Relaxed structures: Li4C2PN3

A uniaxial stress strained Li4C2PN3 along [001]. Positive strain is tensile. Indices refer to the conventional cell of the ordered crystal (Amm2). The atoms and the rest of the lattice relaxed, so that the only stress is the imposed one.

Li4C2PN3 (Amm2), -1.2% uniaxial strain along [001], relaxed in PBEsol (VASP):
{"group": "Amm2", "cell": {"a": 5.72, "b": 5.663, "c": 8.86}, "sites": [["C", "2a", 0, 0, 0.0455], ["C", "2b", 0.5, 0, 0.4838], ["Li", "8f", 0.2765, 0.2358, 0.2404], ["N", "2a", 0, 0, 0.1829], ["N", "2b", 0.5, 0, 0.3434], ["N", "2b", 0.5, 0, 0.6236], ["P", "2a", 0, 0, 0.8591]]}

Li4C2PN3 (Amm2), +1.2% uniaxial strain along [001], relaxed in PBEsol (VASP):
{"group": "Amm2", "cell": {"a": 5.66, "b": 5.6, "c": 9.075}, "sites": [["C", "2a", 0, 0, 0.0437], ["C", "2b", 0.5, 0, 0.4843], ["Li", "8f", 0.276, 0.2358, 0.241], ["N", "2a", 0, 0, 0.1779], ["N", "2b", 0.5, 0, 0.3472], ["N", "2b", 0.5, 0, 0.621], ["P", "2a", 0, 0, 0.8618]]}

Li4C2PN3 (Amm2), +2.4% uniaxial strain along [001], relaxed in PBEsol (VASP):
{"group": "Amm2", "cell": {"a": 5.63, "b": 5.57, "c": 9.183}, "sites": [["C", "2a", 0, 0, 0.043], ["C", "2b", 0.5, 0, 0.4845], ["Li", "8f", 0.2757, 0.2359, 0.2413], ["N", "2a", 0, 0, 0.1757], ["N", "2b", 0.5, 0, 0.3489], ["N", "2b", 0.5, 0, 0.6197], ["P", "2a", 0, 0, 0.8632]]}

Li4C2PN3 (Amm2), +2.4% uniaxial strain along [001], other dimensions held, relaxed in PBEsol (VASP):
{"group": "Amm2", "cell": {"a": 5.69, "b": 5.631, "c": 9.183}, "sites": [["C", "2a", 0, 0, 0.0424], ["C", "2b", 0.5, 0, 0.4843], ["Li", "8f", 0.2755, 0.2352, 0.242], ["N", "2a", 0, 0, 0.1751], ["N", "2b", 0.5, 0, 0.3485], ["N", "2b", 0.5, 0, 0.6194], ["P", "2a", 0, 0, 0.8622]]}
